Relaxed structures: TaSn2

Films of TaSn2 with (0001) faces were cut to different thicknesses. Each has the bulk's composition, and bare surfaces. The in-plane lattice was held at the bulk's, and all atoms relaxed.

The (0001) surface of TaSn2 (P6222), 4.9 Å film, relaxed in r2SCAN:
6
Lattice="5.3662 0 0 -2.6831 4.6472 0 0 0 15.4607" pbc="T T F"
Sn -0.132 1.473 6.265
Sn 2.815 3.174 6.265
Ta 2.683 0 6.944
Ta 1.342 2.324 8.516
Sn 4.156 0.851 9.196
Sn -1.473 3.797 9.196

The (0001) surface of TaSn2 (P6222), 4.9 Å film, relaxed in PBEsol:
6
Lattice="5.3327 0 0 -2.6664 4.6183 0 0 0 15.4607" pbc="T T F"
Sn -0.118 1.472 6.277
Sn 2.784 3.147 6.277
Ta 2.666 0 6.928
Ta 1.333 2.309 8.532
Sn 4.117 0.838 9.184
Sn -1.451 3.781 9.184

The (0001) surface of TaSn2 (P6222), 7.4 Å film, relaxed in r2SCAN:
9
Lattice="5.3662 0 0 -2.6831 4.6472 0 0 0 17.9214" pbc="T T F"
Sn 0.068 1.633 6.295
Sn 2.615 3.014 6.295
Ta 2.683 0 6.71
Sn 4.054 0.758 8.961
Ta 1.342 2.324 8.961
Sn -1.371 3.89 8.961
Ta -1.342 2.324 11.211
Sn 1.381 0.875 11.627
Sn 1.302 3.772 11.627

The (0001) surface of TaSn2 (P6222), 7.4 Å film, relaxed in PBEsol:
9
Lattice="5.3327 0 0 -2.6664 4.6183 0 0 0 17.9214" pbc="T T F"
Sn 0.055 1.606 6.319
Sn 2.611 3.012 6.319
Ta 2.666 0 6.704
Sn 4.022 0.756 8.961
Ta 1.333 2.309 8.961
Sn -1.356 3.862 8.961
Ta -1.333 2.309 11.218
Sn 1.363 0.851 11.603
Sn 1.303 3.767 11.603

The (0001) surface of TaSn2 (P6222), 9.8 Å film, relaxed in r2SCAN:
12
Lattice="5.3662 0 0 -2.6831 4.6472 0 0 0 20.3822" pbc="T T F"
Sn 0.062 1.646 6.25
Sn 2.622 3.001 6.25
Ta 2.683 0 6.719
Ta 1.342 2.324 8.922
Sn 4.062 0.807 8.952
Sn -1.379 3.84 8.952
Sn 1.304 0.807 11.43
Sn 1.379 3.84 11.43
Ta -1.342 2.324 11.46
Ta 2.683 0 13.663
Sn -0.062 1.646 14.132
Sn 2.745 3.001 14.132

The (0001) surface of TaSn2 (P6222), 9.8 Å film, relaxed in PBEsol:
12
Lattice="5.3327 0 0 -2.6664 4.6183 0 0 0 20.3822" pbc="T T F"
Sn 0.054 1.614 6.285
Sn 2.612 3.004 6.285
Ta 2.666 0 6.715
Ta 1.333 2.309 8.936
Sn 4.028 0.8 8.958
Sn -1.362 3.818 8.958
Sn 1.305 0.8 11.424
Ta -1.333 2.309 11.446
Sn 1.362 3.818 11.424
Ta 2.666 0 13.667
Sn -0.054 1.614 14.097
Sn 2.721 3.004 14.097

The (0001) surface of TaSn2 (P6222), 12.3 Å film, relaxed in r2SCAN:
15
Lattice="5.3662 0 0 -2.6831 4.6472 0 0 0 22.8429" pbc="T T F"
Sn 0.081 1.642 6.255
Sn 2.602 3.005 6.255
Ta 2.683 0 6.708
Sn 4.081 0.807 8.922
Sn -1.398 3.84 8.922
Ta 1.342 2.324 8.972
Sn 1.358 0.784 11.421
Ta -1.342 2.324 11.421
Sn 1.325 3.863 11.421
Ta 2.683 0 13.871
Sn -0.056 1.516 13.921
Sn 2.74 3.131 13.921
Ta 1.342 2.324 16.135
Sn 3.904 0.751 16.588
Sn -1.221 3.897 16.588

The (0001) surface of TaSn2 (P6222), 12.3 Å film, relaxed in PBEsol:
15
Lattice="5.3327 0 0 -2.6664 4.6183 0 0 0 22.8429" pbc="T T F"
Sn 0.07 1.612 6.287
Sn 2.597 3.006 6.287
Ta 2.666 0 6.715
Sn 4.048 0.802 8.935
Sn -1.381 3.816 8.935
Ta 1.333 2.309 8.976
Sn 1.352 0.781 11.421
Ta -1.333 2.309 11.421
Sn 1.314 3.838 11.421
Ta 2.666 0 13.867
Sn -0.052 1.514 13.908
Sn 2.718 3.105 13.908
Ta 1.333 2.309 16.128
Sn 3.902 0.746 16.555
Sn -1.235 3.872 16.555
